Relaxed structures: Pt4GeSi3

In Pt4GeSi3, every Pt atom was replaced by Ni or Pd. Each began in the structure of Pt4GeSi3, and the atoms and the lattice relaxed within its symmetry.

Pt4GeSi3 (Cmc21), relaxed in PBEsol (GPAW):
{"group": "Cmc2_1", "cell": {"a": 7.265, "b": 11.974, "c": 5.62}, "sites": [["Ge", "4a", 0, 0.0805, 0.68], ["Pt", "4a", 0, 0.2252, 0.0019], ["Pt", "4a", 0, 0.2788, 0.4967], ["Pt", "8b", 0.2399, 0.4692, 0.5013], ["Si", "4a", 0, 0.4167, 0.1808], ["Si", "8b", 0.2488, 0.3328, 0.819]]}

Pt4GeSi3 (Cmc21), relaxed in PBE (SIESTA):
{"group": "Cmc2_1", "cell": {"a": 7.345, "b": 12.147, "c": 5.708}, "sites": [["Ge", "4a", 0, 0.0796, 0.3188], ["Pt", "4a", 0, 0.2264, 0.9985], ["Pt", "4a", 0, 0.2778, 0.5044], ["Pt", "8b", 0.2363, 0.4693, 0.4977], ["Si", "4a", 0, 0.4161, 0.8176], ["Si", "8b", 0.2483, 0.3328, 0.1826]]}

Ni4GeSi3 (Cmc21), relaxed in AM05 (VASP):
{"group": "Cmc2_1", "cell": {"a": 6.783, "b": 11.133, "c": 5.112}, "sites": [["Ge", "4a", 0, 0.0791, 0.3191], ["Ni", "4a", 0, 0.2202, 0.9845], ["Ni", "4a", 0, 0.2818, 0.4933], ["Ni", "8b", 0.2397, 0.4679, 0.5087], ["Si", "4a", 0, 0.4167, 0.8227], ["Si", "8b", 0.2465, 0.3304, 0.1814]]}

Ni4GeSi3 (Cmc21), relaxed in PBE (SIESTA):
{"group": "Cmc2_1", "cell": {"a": 6.843, "b": 11.349, "c": 5.193}, "sites": [["Ge", "4a", 0, 0.0784, 0.6825], ["Ni", "4a", 0, 0.2203, 0.0152], ["Ni", "4a", 0, 0.2804, 0.5052], ["Ni", "8b", 0.236, 0.4685, 0.4923], ["Si", "4a", 0, 0.4146, 0.1776], ["Si", "8b", 0.2455, 0.3311, 0.8174]]}

Pd4GeSi3 (Cmc21), relaxed in AM05 (VASP):
{"group": "Cmc2_1", "cell": {"a": 6.958, "b": 12.235, "c": 5.555}, "sites": [["Ge", "4a", 0, 0.0839, 0.1769], ["Pd", "4a", 0, 0.2203, 0.5104], ["Pd", "4a", 0, 0.2797, 0.0043], ["Pd", "8b", 0.2369, 0.4688, 0.9951], ["Si", "4a", 0, 0.4097, 0.6754], ["Si", "8b", 0.2465, 0.3369, 0.3214]]}

Pd4GeSi3 (Cmc21), relaxed in PBE (SIESTA):
{"group": "Cmc2_1", "cell": {"a": 6.87, "b": 12.628, "c": 5.759}, "sites": [["Ge", "4a", 0, 0.0855, 0.8195], ["Pd", "4a", 0, 0.2209, 0.49], ["Pd", "4a", 0, 0.2785, 0.9982], ["Pd", "8b", 0.2325, 0.4694, 0.0034], ["Si", "4a", 0, 0.4063, 0.323], ["Si", "8b", 0.2458, 0.3395, 0.6812]]}

Ni4GeSi3 (Cmc21), held on the lattice of Pt4GeSi3, relaxed in PBEsol (GPAW):
{"group": "Cmc2_1", "cell": {"a": 7.265, "b": 11.974, "c": 5.62}, "sites": [["Ge", "4a", 0, 0.0824, 0.6931], ["Ni", "4a", 0, 0.2299, 0.0032], ["Ni", "4a", 0, 0.2779, 0.4923], ["Ni", "8b", 0.2333, 0.4736, 0.5044], ["Si", "4a", 0, 0.4155, 0.1928], ["Si", "8b", 0.2456, 0.3331, 0.8049]]}

Ni4GeSi3 (Cmc21), held on the lattice of Pt4GeSi3, relaxed in AM05 (VASP):
{"group": "Cmc2_1", "cell": {"a": 7.246, "b": 11.93, "c": 5.599}, "sites": [["Ge", "4a", 0, 0.0823, 0.309], ["Ni", "4a", 0, 0.229, 0.9947], ["Ni", "4a", 0, 0.2784, 0.5062], ["Ni", "8b", 0.2324, 0.4731, 0.4973], ["Si", "4a", 0, 0.415, 0.8095], ["Si", "8b", 0.2448, 0.3332, 0.193]]}

Ni4GeSi3 (Cmc21), held on the lattice of Pt4GeSi3, relaxed in PBE (SIESTA):
{"group": "Cmc2_1", "cell": {"a": 7.344, "b": 12.145, "c": 5.709}, "sites": [["Ge", "4a", 0, 0.0814, 0.6951], ["Ni", "4a", 0, 0.2313, 0.0055], ["Ni", "4a", 0, 0.2773, 0.4912], ["Ni", "8b", 0.2244, 0.4728, 0.5048], ["Si", "4a", 0, 0.4141, 0.1949], ["Si", "8b", 0.243, 0.3329, 0.8018]]}
